Relaxed structures: PbSiC2

One point defect at a time was put into PbSiC2: Si vacancy (site 2 of 3); Pb vacancy (site 2 of 3). The perfect cell has 36 atoms. Its lattice was held, and the atoms relaxed.

PbSiC2 (P3m1), relaxed in PBEsol (GPAW):
{"group": "P3m1", "cell": {"a": 3.384, "c": 16.897}, "sites": [["C", "1a", 0, 0, 0.1251], ["C", "1a", 0, 0, 0.6053], ["C", "1b", "1/3", "2/3", 0.4605], ["C", "1b", "1/3", "2/3", 0.7974], ["C", "1c", "2/3", "1/3", 0.3167], ["C", "1c", "2/3", "1/3", 0.9383], ["Pb", "1a", 0, 0, 0.994], ["Pb", "1b", "1/3", "2/3", 0.6616], ["Pb", "1c", "2/3", "1/3", 0.1808], ["Si", "1a", 0, 0, 0.4958], ["Si", "1b", "1/3", "2/3", 0.3489], ["Si", "1c", "2/3", "1/3", 0.8293]]}

A neutral Si vacancy (site 2 of 3) in PbSiC2 (P3m1), 36-atom cell, spin-polarized, relaxed in PBEsol (GPAW):
{"group": "P31m", "cell": {"a": 5.861, "c": 16.897}, "sites": [["C", "1a", 0, 0, 0.0783], ["C", "1a", 0, 0, 0.6818], ["C", "2b", "1/3", "2/3", 0.0591], ["C", "2b", "1/3", "2/3", 0.682], ["C", "3c", 0, 0.3342, 0.5383], ["C", "3c", 0, 0.441, 0.2092], ["C", "3c", 0, 0.6665, 0.8751], ["C", "3c", 0, 0.6697, 0.3933], ["Pb", "1a", 0, 0, 0.818], ["Pb", "2b", "1/3", "2/3", 0.8185], ["Pb", "3c", 0, 0.3351, 0.3338], ["Pb", "3c", 0, 0.6811, 0.008], ["Si", "2b", "1/3", "2/3", 0.1694], ["Si", "3c", 0, 0.3336, 0.65], ["Si", "3c", 0, 0.6685, 0.503]]}

A neutral Pb vacancy (site 2 of 3) in PbSiC2 (P3m1), 36-atom cell, spin-polarized, relaxed in PBEsol (GPAW):
{"group": "P31m", "cell": {"a": 5.861, "c": 16.897}, "sites": [["C", "1a", 0, 0, 0.194], ["C", "1a", 0, 0, 0.5414], ["C", "2b", "1/3", "2/3", 0.2034], ["C", "2b", "1/3", "2/3", 0.5383], ["C", "3c", 0, 0.307, 0.3933], ["C", "3c", 0, 0.3328, 0.8755], ["C", "3c", 0, 0.6661, 0.6834], ["C", "3c", 0, 0.6661, 0.0625], ["Pb", "2b", "1/3", "2/3", 0.339], ["Pb", "3c", 0, 0.3326, 0.0069], ["Pb", "3c", 0, 0.6661, 0.8192], ["Si", "1a", 0, 0, 0.6522], ["Si", "2b", "1/3", "2/3", 0.6503], ["Si", "3c", 0, 0.3263, 0.5031], ["Si", "3c", 0, 0.6676, 0.1729]]}
